Computed properties of GaBiSe2 (R-3m)

This crystal was modelled from GaBiTe2 (R-3m) by replacing Te by Se.

Structure relaxed by r2SCAN in the program VASP. Relaxed separately: PBEsol (GPAW), the machine-learned potential MACE-MPA-0 and GAM (VASP).

Computing times, on virtual CPUs of a shared Intel Xeon server
Method | k-points | One run
r2SCAN (VASP) | 11×11×11 | not given
r2SCAN (GPAW) | 11×11×11 | 5.1 min on 8 CPUs
PBEsol (GPAW) | 11×11×11 | 3.7 min on 2 CPUs
GAM (VASP) | 11×11×11 | not given
rSCAN (GPAW) | 11×11×11 | 7.4 min on 4 CPUs
HSE06 (VASP) | 6×6×6 | not given
MACE-MPA-0 | n/a | under 1 s on 1 CPU
One run is the wall time to compute the 4-atom cell from scratch, at fixed geometry with those k-points, plus any analysis of its bands, orbitals and charges, which differs between methods.

Spin-orbit coupling is left out of the properties listed below, though the crystal holds Bi. GAM is a nonseparable gradient functional of the Minnesota family, made for molecules, including those with transition metals. GAM typically makes a semiconductor's gap 0.7 eV too narrow.

Property | Method and value
Band gap (eV) | r2SCAN gives 0.00, PBEsol gives 0.00, GAM gives 0.24
Formation energy (eV/atom) | r2SCAN gives −0.339, PBEsol gives −0.347, MACE-MPA-0 gives −0.331, GAM gives −0.286
Volume per atom (Å³) | r2SCAN gives 26.35, PBEsol gives 25.03, MACE-MPA-0 gives 27.52, GAM gives 30.51
Bulk modulus (GPa) | MACE-MPA-0 gives 35
Shear modulus (GPa) | MACE-MPA-0 gives 16
Debye temperature from elasticity (K) | MACE-MPA-0 gives 173
Highest TO phonon at Γ (cm⁻¹) | MACE-MPA-0 gives 136

It has no band gap in r2SCAN. Local-orbital LDA in the program SIESTA disagrees on the Debye temperature from elasticity, giving 239 K.

At 0 K, local-orbital LDA in the program SIESTA finds no imaginary vibration at the zone centre.

data_GaBiSe2
_symmetry_space_group_name_H-M 'R-3m'
_symmetry_Int_Tables_number 166
_cell_length_a 4.211
_cell_length_b 4.211
_cell_length_c 20.591
_cell_angle_alpha 90
_cell_angle_beta 90
_cell_angle_gamma 120
loop_
_atom_site_label
_atom_site_fract_x
_atom_site_fract_y
_atom_site_fract_z
Ga1 0 0 0.5
Se1 0 0 0.25
Bi1 0 0 0

Ga has 6 Se at 2.98 Å; Bi has 6 Se at 2.98 Å.